Relaxed structures: CoNi3Si8

One point defect at a time was put into CoNi3Si8: Co-on-Ni antisite (site 1 of 2); Co interstitial; C interstitial. The perfect cell has 24 atoms. Its lattice was held, and the atoms relaxed.

A neutral Co-on-Ni antisite (site 1 of 2) in CoNi3Si8 (Pmmm), 24-atom cell, relaxed in PBEsol (VASP):
{"group": "Fmm2", "cell": {"a": 7.587, "b": 10.682, "c": 15.168}, "sites": [["Co", "4a", 0, 0, 0.6262], ["Co", "8b", 0.25, 0.25, 0.4995], ["Ni", "4a", 0, 0, 0.1258], ["Ni", "4a", 0, 0, 0.3732], ["Ni", "4a", 0, 0, 0.8753], ["Ni", "8b", 0.25, 0.25, 0.2503], ["Si", "8c", 0, 0.1239, 0.7493], ["Si", "8c", 0, 0.1248, 0.5012], ["Si", "8c", 0, 0.126, 0.2491], ["Si", "8c", 0, 0.1269, 0.0008], ["Si", "16e", 0.2473, 0.1254, 0.6232], ["Si", "16e", 0.2499, 0.1258, 0.8766]]}

A neutral Co interstitial in CoNi3Si8 (Pmmm), 24-atom cell, relaxed in PBEsol (VASP):
25
Lattice="-3.7936 5.341 0 -3.7936 -5.341 0 3.7936 0 7.584" pbc="T T T"
Si -3.714 1.339 0.002
Si -3.714 4.001 0.002
Si -3.716 -4.005 0.077
Co -5.589 -2.67 0.058
Si -3.716 -1.336 0.077
Co -5.639 2.67 0.091
Si -1.924 -4.049 1.952
Si -5.53 -1.325 1.956
Si -1.924 -1.292 1.952
Ni 0.065 -0.072 1.975
Ni -3.728 0.072 1.975
Si -1.736 1.325 1.956
Ni -3.768 2.67 2.009
Ni -1.851 -2.67 3.874
Si -3.732 -1.328 3.858
Si 0.109 -1.329 3.948
Si -3.685 1.329 3.948
Si 0.062 1.328 3.858
Co -1.786 2.67 3.867
Si -1.812 -3.995 5.773
Si -1.812 -1.346 5.773
Ni -3.709 -0.003 5.759
Ni 0.085 0.003 5.759
Si -1.812 1.368 5.776
Si -1.812 3.973 5.776

A neutral C interstitial in CoNi3Si8 (Pmmm), 24-atom cell, relaxed in PBEsol (VASP):
25
Lattice="-3.7936 5.341 0 -3.7936 -5.341 0 3.7936 0 7.584" pbc="T T T"
Co -5.669 2.669 0.012
Si -3.716 -1.319 0.053
Si -3.721 1.439 0.119
Ni 0.027 -0.075 1.714
Si -5.594 -1.331 1.835
Si -5.692 1.243 1.789
Si -1.82 1.333 1.819
Si -1.932 -1.412 1.851
Ni -3.72 0.015 1.962
Si -0.008 -1.714 3.328
Ni -2.041 -2.93 3.704
Si -3.767 -1.394 3.797
Si -0.185 1.129 3.765
Si -3.782 1.259 3.826
Ni -1.872 2.648 3.782
C -0.723 -0.538 4.444
Si -1.914 -1.351 5.601
Si -1.778 -3.959 5.73
Ni -3.722 0 5.678
Si -1.858 4.017 5.718
Si -1.854 1.39 5.769
Ni 0.18 0.15 5.943
Si 0.034 -3.964 7.533
Si 0.027 3.952 7.478
Co -1.804 -2.596 7.55
